Relaxed structures: MnPt3

In MnPt3, one Mn atom in 8 was replaced by Pb or Bi. All runs used one cell of 32 atoms, in which the atoms and the lattice relaxed.

Pb substituting for Mn in MnPt3 (Pm-3m), 1 in 8, spin-polarized, relaxed in PBEsol:
{"group": "Pm-3m", "cell": {"a": 7.796}, "sites": [["Mn", "1b", 0.5, 0.5, 0.5], ["Mn", "3c", 0, 0.5, 0.5], ["Mn", "3d", 0, 0, 0.5], ["Pb", "1a", 0, 0, 0], ["Pt", "12i", 0, 0.2565, 0.2565], ["Pt", "12j", 0.2517, 0.2517, 0.5]]}

Pb substituting for Mn in MnPt3 (Pm-3m), 1 in 8, spin-polarized, relaxed in r2SCAN:
{"group": "Pm-3m", "cell": {"a": 7.868}, "sites": [["Mn", "1b", 0.5, 0.5, 0.5], ["Mn", "3c", 0, 0.5, 0.5], ["Mn", "3d", 0, 0, 0.5], ["Pb", "1a", 0, 0, 0], ["Pt", "12i", 0, 0.2561, 0.2561], ["Pt", "12j", 0.2516, 0.2516, 0.5]]}

Bi substituting for Mn in MnPt3 (Pm-3m), 1 in 8, spin-polarized, relaxed in PBEsol:
{"group": "Pm-3m", "cell": {"a": 7.807}, "sites": [["Bi", "1a", 0, 0, 0], ["Mn", "1b", 0.5, 0.5, 0.5], ["Mn", "3c", 0, 0.5, 0.5], ["Mn", "3d", 0, 0, 0.5], ["Pt", "12i", 0, 0.2572, 0.2572], ["Pt", "12j", 0.2519, 0.2519, 0.5]]}

Bi substituting for Mn in MnPt3 (Pm-3m), 1 in 8, spin-polarized, relaxed in r2SCAN:
{"group": "Pm-3m", "cell": {"a": 7.879}, "sites": [["Bi", "1a", 0, 0, 0], ["Mn", "1b", 0.5, 0.5, 0.5], ["Mn", "3c", 0, 0.5, 0.5], ["Mn", "3d", 0, 0, 0.5], ["Pt", "12i", 0, 0.2568, 0.2568], ["Pt", "12j", 0.2518, 0.2518, 0.5]]}
